Relaxed structures: BaPbNb2O6

Biaxial strain was applied to BaPbNb2O6 in the (001) plane. Positive strain is tensile. The atoms and the rest of the lattice relaxed, so that the only stress is the imposed one.

BaPbNb2O6 (P4mm), -1% biaxial strain in the (001) plane, relaxed in PBEsol (VASP):
{"group": "P4mm", "cell": {"a": 5.696, "c": 4.077}, "sites": [["Ba", "1a", 0, 0, 0.9943], ["Nb", "2c", 0, 0.5, 0.4943], ["O", "2c", 0, 0.5, 0.9943], ["O", "4d", 0.2513, 0.2513, 0.4944], ["Pb", "1b", 0.5, 0.5, 0.993]]}

BaPbNb2O6 (P4mm), +1% biaxial strain in the (001) plane, relaxed in PBEsol (VASP):
{"group": "P4mm", "cell": {"a": 5.811, "c": 4.034}, "sites": [["Ba", "1a", 0, 0, 0.9864], ["Nb", "2c", 0, 0.5, 0.4901], ["O", "2c", 0, 0.5, 0.9875], ["O", "4d", 0.2512, 0.2512, 0.4832], ["Pb", "1b", 0.5, 0.5, 0.0679]]}

BaPbNb2O6 (P4mm), +2% biaxial strain in the (001) plane, relaxed in PBEsol (VASP):
{"group": "P4mm", "cell": {"a": 5.868, "c": 4.016}, "sites": [["Ba", "1a", 0, 0, 0.985], ["Nb", "2c", 0, 0.5, 0.489], ["O", "2c", 0, 0.5, 0.9864], ["O", "4d", 0.2511, 0.2511, 0.4815], ["Pb", "1b", 0.5, 0.5, 0.0803]]}

BaPbNb2O6 (P4mm), +2% biaxial strain in the (001) plane, other dimensions held, relaxed in PBEsol (VASP):
{"group": "P4mm", "cell": {"a": 5.868, "c": 4.054}, "sites": [["Ba", "1a", 0, 0, 0.985], ["Nb", "2c", 0, 0.5, 0.4889], ["O", "2c", 0, 0.5, 0.9858], ["O", "4d", 0.2509, 0.2509, 0.4809], ["Pb", "1b", 0.5, 0.5, 0.0844]]}
